Relaxed structures: WSSe

Biaxial strain was applied to a sheet of WSSe in its plane. Positive strain is tensile. Only the atoms relaxed in the strained cells.

A sheet of WSSe, -2% biaxial strain in its plane, relaxed in PBE (GPAW):
3
Lattice="3.1858 0 0 -1.5929 2.759 0 0 0 16.261" pbc="T T F"
S 1.593 0.92 6.48
W 0 1.839 8.042
Se 1.593 0.92 9.781
